Relaxed structures: SrCaCo2O5

Biaxial strain was applied to SrCaCo2O5 in the (001) plane. Positive strain is tensile. Indices refer to the conventional cell of the ordered crystal (Pmmm). On the tetragonal axes of the simpler crystal in which Ca and Sr aren't told apart, (001) is of the type {100}. The atoms and the rest of the lattice relaxed, so that the only stress is the imposed one.

SrCaCo2O5 (Pmmm), -0.8% biaxial strain in the (001) plane, spin-polarized, relaxed in PBEsol (Quantum ESPRESSO):
{"group": "Pmmm", "cell": {"a": 3.553, "b": 5.324, "c": 5.422}, "sites": [["Ca", "1c", 0, 0, 0.5], ["Co", "1b", 0.5, 0, 0], ["Co", "1h", 0.5, 0.5, 0.5], ["O", "1a", 0, 0, 0], ["O", "4v", 0.5, 0.2574, 0.2676], ["Sr", "1e", 0, 0.5, 0]]}

SrCaCo2O5 (Pmmm), -1.6% biaxial strain in the (001) plane, spin-polarized, relaxed in PBEsol (Quantum ESPRESSO):
{"group": "Pmmm", "cell": {"a": 3.525, "b": 5.281, "c": 5.453}, "sites": [["Ca", "1c", 0, 0, 0.5], ["Co", "1b", 0.5, 0, 0], ["Co", "1h", 0.5, 0.5, 0.5], ["O", "1a", 0, 0, 0], ["O", "4v", 0.5, 0.2567, 0.2683], ["Sr", "1e", 0, 0.5, 0]]}

SrCaCo2O5 (Pmmm), -2.4% biaxial strain in the (001) plane, spin-polarized, relaxed in PBEsol (Quantum ESPRESSO):
{"group": "Pmmm", "cell": {"a": 3.496, "b": 5.238, "c": 5.485}, "sites": [["Ca", "1c", 0, 0, 0.5], ["Co", "1b", 0.5, 0, 0], ["Co", "1h", 0.5, 0.5, 0.5], ["O", "1a", 0, 0, 0], ["O", "4v", 0.5, 0.2561, 0.269], ["Sr", "1e", 0, 0.5, 0]]}

SrCaCo2O5 (Pmmm), -2.4% biaxial strain in the (001) plane, other dimensions held, spin-polarized, relaxed in PBEsol (Quantum ESPRESSO):
{"group": "Pmmm", "cell": {"a": 3.496, "b": 5.238, "c": 5.393}, "sites": [["Ca", "1c", 0, 0, 0.5], ["Co", "1b", 0.5, 0, 0], ["Co", "1h", 0.5, 0.5, 0.5], ["O", "1a", 0, 0, 0], ["O", "4v", 0.5, 0.2558, 0.2675], ["Sr", "1e", 0, 0.5, 0]]}
